Crystal record: Ag2MnSnSe4 (I-42m)

This crystal was modelled from Ag2CdSnSe4 (I-42m) by replacing Cd by Mn.

Method
Structure relaxed by r2SCAN in a DFT program. Relaxed separately: the hybrid HSE06 and PBEsol.

Computing times, on virtual CPUs of a shared AMD EPYC server
Method | k-points | One run
r2SCAN | 8×8×8 | 2.7 min on 2 CPUs
PBEsol | 8×8×8 | 3.4 min on 1 CPU
r2SCAN+rVV10 | 8×8×8 | 2.2 min on 2 CPUs
HSE06 | 8×8×8 | 3.4 min on 16 CPUs
HISS | 8×8×8 | 3.6 min on 16 CPUs
PBEsol+DMFT (w2dynamics) | 6×6×6 | not given
One run is the wall time to compute the 8-atom cell from scratch, at fixed geometry with those k-points, plus any analysis of its bands, orbitals and charges, which differs between methods. DMFT's k-points and times are for primitive cells, which can have fewer atoms, and one run covers its bands and all the iterations of its loop.

The formation energy's elemental references include antiferromagnetic fcc Mn. The density of states is a broadened average over interpolated bands, and can be 20% or more from the value at the Fermi level itself. Bulk Ag2MnSnSe4 was computed with parallel spins. At its relaxed geometry under PBEsol, the lower of two antiparallel starts ends within 15 meV per magnetic atom, so the true order is left open.

Properties
Property | Method and value
Band gap (eV) | r2SCAN gives 0.11, HSE06 gives 0.80, PBEsol gives 0.00
Formation energy (eV/atom) | r2SCAN gives −0.453, HSE06 gives −0.513, PBEsol gives −0.210
Spin moment per atom (μB) | r2SCAN gives 0.62, HSE06 gives 0.62, PBEsol gives 0.60
Volume per atom (Å³) | r2SCAN gives 27.05, HSE06 gives 27.47, PBEsol gives 25.90
Density of states at E_F (states/eV per atom) | PBEsol gives 0.18
Highest phonon at Γ (cm⁻¹) | r2SCAN gives 223, PBEsol gives 224

The r2SCAN gap is so narrow that the bands may be crossed or inverted. The hybrid HISS in a DFT program disagrees on the band gap, giving 1.27 eV. Dynamical mean-field theory (PBEsol+DMFT in w2dynamics; U = 6 eV and J = 0.76 eV on Mn d; a static U of 3 eV on Se p) describes the paramagnet at 600 K. Such results depend on U and J, and a gap is typically 0.6 eV off. The paramagnet is an insulator, whose states are 3% Mn d just below the gap and 33% just above. It has a gap of about 0.6 eV and unscreened d moments of up to 4.5 μB.

Stability
At 0 K, r2SCAN finds no imaginary vibration at the zone centre.

Structure
The crystal is tetragonal (I-42m). Its primitive cell in POSCAR format:
Ag2MnSnSe4
1.0
-2.7274 6.9752 0
-7.4884 0.126 0
5.1079 -3.5506 4.1707
Se Ag Mn Sn
4 2 1 1
Direct
0.1297 0.6314 0
0.3686 0.3686 0.4983
0.6314 0.1297 0
0.8703 0.8703 0.5017
0.25 0.75 0.5
0.75 0.25 0.5
0 0 0
0.5 0.5 0